Relaxed structures: CaMg2Sb2

In CaMg2Sb2, every Mg atom was replaced by Cd or Hg. Each began in the structure of CaMg2Sb2, and the atoms and the lattice relaxed within its symmetry.

CaCd2Sb2 (P-3m1), relaxed in LDA (GPAW):
{"group": "P-3m1", "cell": {"a": 4.568, "c": 7.391}, "sites": [["Ca", "1a", 0, 0, 0], ["Cd", "2d", "1/3", "2/3", 0.6298], ["Sb", "2d", "1/3", "2/3", 0.2352]]}

CaHg2Sb2 (P-3m1), relaxed in LDA (GPAW):
{"group": "P-3m1", "cell": {"a": 4.637, "c": 7.297}, "sites": [["Ca", "1a", 0, 0, 0], ["Hg", "2d", "1/3", "2/3", 0.6453], ["Sb", "2d", "1/3", "2/3", 0.234]]}

CaCd2Sb2 (P-3m1), held on the lattice of CaMg2Sb2, relaxed in PBEsol (VASP):
{"group": "P-3m1", "cell": {"a": 4.643, "c": 7.464}, "sites": [["Ca", "1a", 0, 0, 0], ["Cd", "2d", "1/3", "2/3", 0.6305], ["Sb", "2d", "1/3", "2/3", 0.2345]]}

CaCd2Sb2 (P-3m1), held on the lattice of CaMg2Sb2, relaxed in LDA (GPAW):
{"group": "P-3m1", "cell": {"a": 4.582, "c": 7.361}, "sites": [["Ca", "1a", 0, 0, 0], ["Cd", "2d", "1/3", "2/3", 0.6308], ["Sb", "2d", "1/3", "2/3", 0.235]]}
